Relaxed structures: CaPdRhGe2

One point defect at a time was put into CaPdRhGe2: Ge vacancy; Rh-on-Ge antisite. The perfect cell has 25 atoms. Its lattice was held, and the atoms relaxed.

A neutral Ge vacancy in CaPdRhGe2 (I-4m2), 25-atom cell, relaxed in r2SCAN:
24
Lattice="-6.2677 -2.0892 -5.2082 -6.2677 -2.0892 5.2082 -2.0892 6.2677 -5.2082" pbc="T T T"
Pd -8.365 1.985 -7.789
Rh -6.268 4.178 -7.808
Ge -8.364 4.098 -6.502
Ca -6.305 -2.038 -5.225
Ca -10.408 2.038 -5.225
Ca -6.295 2.046 -5.211
Ge -12.558 0.013 -3.908
Ge -8.357 0 -3.924
Ge -4.156 -0.013 -3.908
Ge -4.162 4.164 -3.915
Rh -4.234 2.073 -2.679
Rh -8.374 -2.103 -2.588
Pd -10.44 0.042 -2.575
Pd -6.274 -0.042 -2.575
Rh -8.339 2.103 -2.588
Pd -6.268 4.178 -2.612
Ge -10.47 -2.083 -1.281
Ge -6.244 2.083 -1.281
Ge -10.439 2.169 -1.294
Ca -8.357 0 0.003
Ca -4.151 0.043 -0.003
Ge -6.284 -2.075 1.293
Rh -6.212 0.016 2.529
Pd -8.349 -1.985 2.627

A neutral Ge vacancy in CaPdRhGe2 (I-4m2), 25-atom cell, relaxed in PBEsol:
24
Lattice="-6.2016 -2.0672 -5.2123 -6.2016 -2.0672 5.2123 -2.0672 6.2016 -5.2123" pbc="T T T"
Pd -8.277 1.951 -7.778
Rh -6.202 4.134 -7.809
Ge -8.28 4.057 -6.501
Ca -6.237 -2.02 -5.229
Ca -10.301 2.02 -5.229
Ca -6.225 2.028 -5.216
Ge -8.269 0 -3.967
Ge -12.428 0.011 -3.918
Ge -4.109 -0.011 -3.918
Ge -4.114 4.122 -3.926
Rh -4.166 2.053 -2.662
Rh -8.29 -2.076 -2.597
Pd -10.327 0.038 -2.585
Pd -6.211 -0.038 -2.585
Rh -8.248 2.076 -2.597
Pd -6.202 4.134 -2.616
Ge -10.364 -2.06 -1.274
Ge -10.325 2.145 -1.289
Ge -6.174 2.06 -1.274
Ca -8.269 0 -0.001
Ca -4.111 0.039 -0.004
Ge -6.223 -2.054 1.286
Rh -6.17 0.015 2.55
Pd -8.261 -1.951 2.647

A neutral Rh-on-Ge antisite in CaPdRhGe2 (I-4m2), 25-atom cell, relaxed in r2SCAN:
25
Lattice="-6.2677 -2.0892 -5.2082 -6.2677 -2.0892 5.2082 -2.0892 6.2677 -5.2082" pbc="T T T"
Pd -8.363 2.08 -7.877
Rh -6.268 4.178 -7.822
Ge -8.348 4.132 -6.51
Rh -8.357 0 -6.168
Ca -10.381 2.032 -5.252
Ca -6.334 2.033 -5.25
Ge -12.537 0.007 -3.934
Ge -8.357 0 -3.881
Ge -4.177 -0.007 -3.934
Ge -4.183 4.17 -3.936
Rh -4.194 2.081 -2.663
Rh -8.379 -2.11 -2.562
Pd -10.46 0.022 -2.561
Pd -6.254 -0.022 -2.561
Rh -8.335 2.11 -2.562
Pd -6.268 4.178 -2.617
Ge -10.481 -2.098 -1.288
Ge -10.455 2.135 -1.302
Ge -6.233 2.098 -1.288
Ca -8.357 0 -0.008
Ca -4.112 0.056 -0.042
Ca -0.065 0.057 -0.044
Ge -6.263 -2.081 1.272
Pd -8.351 -2.08 2.539
Rh -6.252 0.008 2.545

A neutral Rh-on-Ge antisite in CaPdRhGe2 (I-4m2), 25-atom cell, relaxed in PBEsol:
25
Lattice="-6.2016 -2.0672 -5.2123 -6.2016 -2.0672 5.2123 -2.0672 6.2016 -5.2123" pbc="T T T"
Pd -8.276 2.045 -7.882
Rh -6.202 4.134 -7.83
Ge -8.259 4.081 -6.506
Rh -8.269 0 -6.171
Ca -10.27 2.011 -5.257
Ca -6.267 2.01 -5.255
Ge -4.141 4.131 -3.952
Ge -12.402 0.008 -3.95
Ge -8.269 0 -3.885
Ge -4.136 -0.008 -3.95
Rh -4.133 2.06 -2.661
Rh -8.293 -2.087 -2.561
Pd -10.352 0.021 -2.56
Pd -6.185 -0.021 -2.56
Rh -8.245 2.087 -2.561
Pd -6.202 4.134 -2.621
Ge -10.379 -2.078 -1.279
Ge -10.346 2.12 -1.294
Ge -6.159 2.078 -1.279
Ca -8.269 0 -0.012
Ca -4.069 0.058 -0.043
Ca -0.066 0.056 -0.045
Ge -6.195 -2.064 1.26
Pd -8.262 -2.045 2.543
Rh -6.203 0.007 2.551
